Relaxed structures: Ca2ZnNAs

The amount of P in Ca2ZnNAs was varied, by putting it in place of one As atom in cells of 40 and 20 atoms. In each cell the atoms and the lattice relaxed.

P substituting for As in Ca2ZnNAs (P4/mmm), 12.5% P, relaxed in r2SCAN:
{"group": "I4/mmm", "cell": {"a": 9.725, "c": 15.575}, "sites": [["As", "2a", 0, 0, 0], ["As", "4c", 0, 0.5, 0], ["As", "4d", 0, 0.5, 0.25], ["As", "4e", 0, 0, 0.2505], ["Ca", "16n", 0, 0.2474, 0.3769], ["Ca", "16n", 0, 0.251, 0.126], ["N", "16m", 0.25, 0.25, 0.3752], ["P", "2b", 0, 0, 0.5], ["Zn", "8f", 0.25, 0.25, 0.25], ["Zn", "8h", 0.2464, 0.2464, 0]]}

P substituting for As in Ca2ZnNAs (P4/mmm), 12.5% P, relaxed in PBEsol:
{"group": "I4/mmm", "cell": {"a": 9.643, "c": 15.471}, "sites": [["As", "2a", 0, 0, 0], ["As", "4c", 0, 0.5, 0], ["As", "4d", 0, 0.5, 0.25], ["As", "4e", 0, 0, 0.2505], ["Ca", "16n", 0, 0.2472, 0.377], ["Ca", "16n", 0, 0.251, 0.126], ["N", "16m", 0.25, 0.25, 0.3752], ["P", "2b", 0, 0, 0.5], ["Zn", "8f", 0.25, 0.25, 0.25], ["Zn", "8h", 0.2462, 0.2462, 0]]}

P substituting for As in Ca2ZnNAs (P4/mmm), 12.5% P, relaxed in HSE06:
{"group": "I4/mmm", "cell": {"a": 9.709, "c": 15.713}, "sites": [["As", "2a", 0, 0, 0], ["As", "4c", 0, 0.5, 0], ["As", "4d", 0, 0.5, 0.25], ["As", "4e", 0, 0, 0.2506], ["Ca", "16n", 0, 0.2474, 0.377], ["Ca", "16n", 0, 0.2511, 0.1261], ["N", "16m", 0.25, 0.25, 0.1248], ["P", "2b", 0, 0, 0.5], ["Zn", "8f", 0.25, 0.25, 0.25], ["Zn", "8h", 0.2461, 0.2461, 0]]}

P substituting for As in Ca2ZnNAs (P4/mmm), 25% P, relaxed in r2SCAN:
{"group": "I4/mmm", "cell": {"a": 9.713, "c": 7.777}, "sites": [["As", "2a", 0, 0, 0], ["As", "4c", 0, 0.5, 0], ["Ca", "16n", 0, 0.2483, 0.2559], ["N", "8f", 0.25, 0.25, 0.25], ["P", "2b", 0, 0, 0.5], ["Zn", "8h", 0.2448, 0.2448, 0]]}

P substituting for As in Ca2ZnNAs (P4/mmm), 25% P, relaxed in PBEsol:
{"group": "I4/mmm", "cell": {"a": 9.634, "c": 7.724}, "sites": [["As", "2a", 0, 0, 0], ["As", "4c", 0, 0.5, 0], ["Ca", "16n", 0, 0.248, 0.2566], ["N", "8f", 0.25, 0.25, 0.25], ["P", "2b", 0, 0, 0.5], ["Zn", "8h", 0.2442, 0.2442, 0]]}

P substituting for As in Ca2ZnNAs (P4/mmm), 25% P, relaxed in HSE06:
{"group": "I4/mmm", "cell": {"a": 9.695, "c": 7.847}, "sites": [["As", "2a", 0, 0, 0], ["As", "4c", 0, 0.5, 0], ["Ca", "16n", 0, 0.2485, 0.2571], ["N", "8f", 0.25, 0.25, 0.25], ["P", "2b", 0, 0, 0.5], ["Zn", "8h", 0.2437, 0.2437, 0]]}
